Relaxed structures: HfSi

Films of HfSi with (100) faces were cut to different thicknesses. Each has the bulk's composition, and bare surfaces. The in-plane lattice was held at the bulk's, and all atoms relaxed.

The (100) surface of HfSi (Pnma), 17.2 Å film, relaxed in PBE:
20
Lattice="3.7937 0 0 0 5.2475 0 0 0 29.225" pbc="T T F"
Hf 0.948 2.036 6.812
Si 0.948 4.608 7.224
Si 2.845 0.687 7.993
Hf 2.845 3.271 8.926
Hf 0.948 0.67 9.939
Si 0.948 3.36 10.861
Si 2.845 1.899 11.454
Hf 2.845 4.593 12.374
Hf 0.948 1.959 13.405
Si 0.948 4.515 14.312
Si 2.845 0.733 14.913
Hf 2.845 3.289 15.82
Hf 0.948 0.654 16.851
Si 0.948 3.348 17.771
Si 2.845 1.887 18.364
Hf 2.845 4.578 19.286
Hf 0.948 1.976 20.299
Si 0.948 4.56 21.232
Si 2.845 0.639 22.001
Hf 2.845 3.211 22.413
